Relaxed structures: GaAl2P3

Films of GaAl2P3 with (010) faces were cut to different thicknesses. Each has the bulk's composition, and bare surfaces. Indices refer to the conventional cell of the ordered crystal (Cc). On the cubic axes of the simpler crystal in which Al and Ga aren't told apart, (010) is of the type {110}. The in-plane lattice was held at the bulk's, and all atoms relaxed.

The (010) surface of GaAl2P3 (Cc), 5.8 Å film, relaxed in PBE (VASP):
12
Lattice="6.7441 0 0 -2.249 6.3574 0 0 0 16.895" pbc="T T F"
P 2.255 0.796 6.314
P 4.496 3.966 6.314
Al 2.417 3.059 6.877
Ga -2.074 6.234 6.864
Al 3.183 0.134 8.448
Al 5.43 3.312 8.447
P 0.962 4.087 8.44
P 5.459 0.909 8.455
Ga 2.422 3.055 10.031
Al -2.08 6.238 10.018
P 2.249 0.787 10.581
P 4.503 3.975 10.581

The (010) surface of GaAl2P3 (Cc), 11.7 Å film, relaxed in PBE (VASP):
24
Lattice="6.7441 0 0 -2.249 6.3574 0 0 0 22.7345" pbc="T T F"
P 2.294 0.766 6.312
P 4.537 3.94 6.314
Al 2.502 2.998 6.969
Ga -1.997 6.18 6.951
Al 3.288 0.061 8.353
Al 5.536 3.235 8.353
P 5.534 0.854 8.476
P 1.035 4.036 8.469
Al 6.675 0.051 10.432
P 2.189 0.83 10.356
Ga 2.181 3.226 10.435
P 4.442 4.019 10.352
Al 3.303 0.051 12.303
Ga 5.553 3.226 12.3
P 5.561 0.83 12.379
P 1.07 4.019 12.383
P 2.162 0.854 14.258
P 4.407 4.036 14.266
Al 6.66 0.061 14.382
Al 2.164 3.235 14.382
Al -0.87 2.998 15.765
Ga 1.375 6.18 15.783
P 5.666 0.766 16.423
P 1.165 3.94 16.42

The (010) surface of GaAl2P3 (Cc), 17.5 Å film, relaxed in PBE (VASP):
36
Lattice="6.7441 0 0 -2.249 6.3574 0 0 0 28.5741" pbc="T T F"
P 2.319 0.749 6.314
P 4.561 3.922 6.315
Ga -1.975 6.164 6.944
Al 2.523 2.983 6.964
Al 3.309 0.046 8.36
Al 5.556 3.221 8.359
P 5.556 0.839 8.467
P 1.056 4.021 8.461
Al 6.7 0.033 10.416
P 2.214 0.812 10.368
Ga 2.206 3.208 10.418
P 4.466 4.001 10.363
Al 3.323 0.036 12.329
P 5.572 0.823 12.349
Ga 5.571 3.214 12.328
P 1.079 4.011 12.353
Al 6.703 0.028 14.287
P 2.203 0.825 14.283
Al 2.207 3.206 14.287
P 4.451 4.004 14.291
Ga 3.324 0.035 16.246
P 5.576 0.832 16.222
Al 5.571 3.215 16.245
P 1.075 4.002 16.225
Ga 6.703 0.03 18.156
P 2.218 0.822 18.211
Al 2.203 3.212 18.158
P 4.462 3.991 18.206
P 5.552 0.842 20.113
P 1.059 4.018 20.107
Al 3.308 0.042 20.215
Al 5.557 3.225 20.214
Ga 2.522 2.985 21.63
Al -1.973 6.162 21.61
P 2.313 0.743 22.259
P 4.566 3.928 22.26
